Relaxed structures: In

In pure In, every In atom was replaced by Al or Sn. Each began in the structure of In, and the atoms and the lattice relaxed within its symmetry.

Sn (I4/mmm), relaxed in RPBE (SIESTA):
{"group": "I4/mmm", "cell": {"a": 3.633, "c": 4.487}, "sites": [["Sn", "2a", 0, 0, 0]]}
